Crystal record: Ta3HfV2C6 (P4mm)

Ta3HfV2C6 was built from Ta3NbV2C6 (P4mm; itself made from TaC by substitution) by replacing Nb by Hf.

We optimised the atoms and lattice with plane-wave r2SCAN in our DFT code, keeping the symmetry. For comparison we relaxed it with the hybrid HSE06 (our DFT code), PBEsol (our DFT code) and the machine-learned potential PET-OMat-S.

Computing times, on virtual CPUs of a shared AMD EPYC server
Method | k-points | One run
r2SCAN (our DFT code) | 10×10×3 | 77 s on 1 CPU
r2SCAN (VASP) | 10×10×3 | not given
PBEsol (our DFT code) | 10×10×3 | 39 s on 1 CPU
OFR2 (VASP) | 10×10×3 | not given
r2SCAN+SOC (our DFT code) | 10×10×3 | 84 s on 2 CPUs
HSE06 (our DFT code) | 10×10×3 | 70 s on 6 CPUs
PET-OMat-S | n/a | under 1 s on 1 CPU
One run is the wall time to compute the 12-atom cell from scratch, at fixed geometry with those k-points, plus any analysis of its bands, orbitals and charges, which differs between methods.

The formation energy's elemental references include diamond-cubic C. HSE06 tends to make a metal's bands too wide and its moments too large, so a GGA is often nearer to measurement. The density of states is a broadened average over interpolated bands, and can be 20% or more from the value at the Fermi level itself.

Property | r2SCAN | HSE06 | PBEsol | PET-OMat-S
Formation energy (eV/atom) | −0.696 | −0.659 | −0.621 | −0.598
Volume per atom (Å³) | 10.71 | 10.58 | 10.52 | 10.82
Bulk modulus (GPa) | n/a | n/a | 310 | 282
Density of states within 0.4 eV of E_F (states/eV per atom) | 0.44 | 0.34 | 0.45 | n/a
Shear modulus (GPa) | n/a | n/a | 219 | 178
Debye temperature from elasticity (K) | n/a | n/a | 647 | 589
Highest phonon at Γ (cm⁻¹) | n/a | n/a | 739 | 721

It has no band gap in r2SCAN, and the states at the Fermi level are mainly V d and Ta d. It has none in HSE06 either.

At 0 K, PBEsol finds an imaginary vibration in a supercell of 384 atoms, which may only come from too few k-points.

The crystal is tetragonal (P4mm). Its primitive cell in extended XYZ format, in Å:
12
Lattice="3.1266 0 0 0 3.1266 0 0 0 13.1473" pbc="T T T"
C 0 0 2.264
C 1.563 1.563 4.529
C 0 0 6.497
C 1.563 1.563 8.667
C 0 0 10.911
C 1.563 1.563 13.134
V 0 0 4.517
V 1.563 1.563 6.498
Hf 1.563 1.563 2.321
Ta 0 0 0.023
Ta 0 0 8.628
Ta 1.563 1.563 10.896